Computed properties of AgSbSn2 (P4/mmm)

This crystal was built from AgInSn2 (P4/mmm) by replacing In by Sb.

Method
The geometry is from r2SCAN (our DFT code, 500 eV cutoff) under symmetry constraints. Values from the hybrid HSE06 (our DFT code), PBEsol (our DFT code) and the machine-learned potential PET-MAD-S 1.6 follow a separate relaxation.

Computing times, on virtual CPUs of a shared Intel Xeon server
Method | k-points | One run
r2SCAN (our DFT code) | 11×11×4 | 59 s on 1 CPU
r2SCAN (VASP) | 11×11×4 | not given
PBEsol (our DFT code) | 11×11×4 | 38 s on 1 CPU
SCAN+rVV10 (VASP) | 11×11×4 | not given
r2SCAN+SOC (our DFT code) | 11×11×4 | 1.9 min on 1 CPU
HSE06 (our DFT code) | 9×9×3 | 92 s on 2 CPUs
PET-MAD-S 1.6 | n/a | under 1 s on 1 CPU
One run is the wall time to compute the 4-atom cell from scratch, at fixed geometry with those k-points, plus any analysis of its bands, orbitals and charges, which differs between methods.

A machine-learned potential finds that this structure, once disturbed, distorts and gains at least 43 meV per atom. The Fermi velocity is from interpolated bands, which at times puts it 10 to 20% too low. HSE06 tends to make a metal's bands too wide and its moments too large, so a GGA is often nearer to measurement. The density of states is a broadened average over interpolated bands, and can be 20% or more from the value at the Fermi level itself.

Properties
Property | r2SCAN | HSE06 | PBEsol | PET-MAD-S 1.6
Formation energy (eV/atom) | 0.246 | 0.193 | 0.065 | 0.223
Volume per atom (Å³) | 24.50 | 24.74 | 23.70 | 24.61
Bulk modulus (GPa) | n/a | n/a | 66 | n/a
Density of states at E_F (states/eV per atom) | 0.53 | 0.56 | 0.53 | n/a
Highest phonon at Γ (cm⁻¹) | n/a | n/a | 107 | 104
Mean Fermi velocity (10⁵ m/s) | 9.3 | 8.2 | 9.3 | n/a

It has no band gap in r2SCAN, and the states at the Fermi level are mainly Sn p and Sb p. It has none in HSE06 either. BLYP in the program VASP disagrees on the volume per atom, giving 27.68 Å³.

Stability
At 0 K, PBEsol finds no imaginary vibration at the zone centre, though PET-MAD-S 1.6 finds it unstable against strain. In r2SCAN it is unstable against its elements.

Structure
The crystal is tetragonal (P4/mmm). Its primitive cell in POSCAR format:
AgSbSn2
1.0
3.2931 0 0
0 3.2931 0
0 0 9.0368
Ag Sb Sn
1 1 2
Direct
0 0 0
0 0 0.5
0.5 0.5 0.2205
0.5 0.5 0.7795